Relaxed structures: BP

The crystal structure of BP was changed from zinc blende to NiAs type or wurtzite. The composition was held, and the atoms and the lattice relaxed within each structure's symmetry.

BP (P63/mmc), unstable to distortion according to a learned potential, relaxed in PBEsol (VASP):
{"group": "P6_3/mmc", "cell": {"a": 3.034, "c": 5.072}, "sites": [["B", "2a", 0, 0, 0], ["P", "2c", "1/3", "2/3", 0.25]]}

BP (P63/mmc), unstable to distortion according to a learned potential, relaxed in PBE (GPAW):
{"group": "P6_3/mmc", "cell": {"a": 3.061, "c": 5.1}, "sites": [["B", "2a", 0, 0, 0], ["P", "2c", "1/3", "2/3", 0.25]]}
